La2SrIn (P4/mmm)

La2SrIn was modelled from Ba2SrIn (P4/mmm) by replacing Ba by La.

We optimised the atoms and lattice with plane-wave r2SCAN in our DFT code, keeping the symmetry. For comparison we relaxed it with the hybrid HSE06 (our DFT code).

Computing times, on virtual CPUs of a shared AMD EPYC server
Method | k-points | One run
r2SCAN (our DFT code) | 8×8×3 | 35 s on 1 CPU
r2SCAN (VASP) | 8×8×3 | not given
r2SCAN+SOC (our DFT code) | 8×8×3 | 47 s on 1 CPU
mBEEF (VASP) | 8×8×3 | not given
HSE06 (our DFT code) | 7×7×3 | 45 s on 2 CPUs
HISS+SOC (our DFT code) | 7×7×3 | 2.5 min on 6 CPUs
One run is the wall time to compute the 4-atom cell from scratch, at fixed geometry with those k-points, plus any analysis of its bands, orbitals and charges, which differs between methods.

The cell's proportions changed by 30% as it relaxed. The plasma energy is the unscreened one, from the bands' slopes on the Fermi surface, which was sampled on a fine grid of its own, and not on the k-mesh. It is not the plasmon's energy, which is shifted by transitions between bands. Among metals that have been measured, Drude fits to optical data mostly come within 10% of such values for simple and noble metals. They are up to about 40% lower for transition metals and their compounds, and lower still for strongly correlated ones. The mean over directions is a root mean square, and can be far from the value in any one direction: here the values in the basal plane and along c differ by a factor of up to 2.3. The product ρλ of resistivity and mean free path follows from the Fermi surface alone, which was sampled on a fine grid of its own, and not on the k-mesh. It assumes one mean free path λ for all electrons, and gives neither ρ nor λ by itself. The smaller it is, the less resistivity a thin film's or wire's surfaces add. As a guide to real films it is rough: among metals that have been measured, fits to resistivity against thickness match it for some, and are larger for most, at times tenfold. The mean over directions is a harmonic one, and can be far from the value in any one direction: here the values in the basal plane and along c differ by a factor of up to 4.1. HSE06 tends to make a metal's bands too wide and its moments too large, so a GGA is often nearer to measurement.

The crystal is tetragonal (P4/mmm). Its primitive cell in POSCAR format:
La2SrIn
1.0
4.3159 0 0
0 4.3159 0
0 0 7.8674
Sr In La
1 1 2
Direct
0.5 0.5 0
0.5 0.5 0.5
0 0 0.2979
0 0 0.7021

Property | r2SCAN | HSE06
Formation energy (eV/atom) | −0.222 | −0.192
Volume per atom (Å³) | 36.64 | 37.05
Drude plasma energy (mean over directions), in eV | 2.69 | n/a
Resistivity times mean free path, ρλ (mean over directions), in 10⁻¹⁶ Ω m² | 19.2 | n/a

It has no band gap in r2SCAN. It has none in HSE06 or HISS+SOC either. Local-orbital PBEsol in the program SIESTA has no result, as it relaxes the parent to another structure. The machine-learned potential PET-OMat-S has no result, as it relaxes the crystal to another structure.

At 0 K, PBEsol in our DFT code finds it unstable against strain, though the hybrid HISS+SOC in our DFT code finds no imaginary vibration at the zone centre.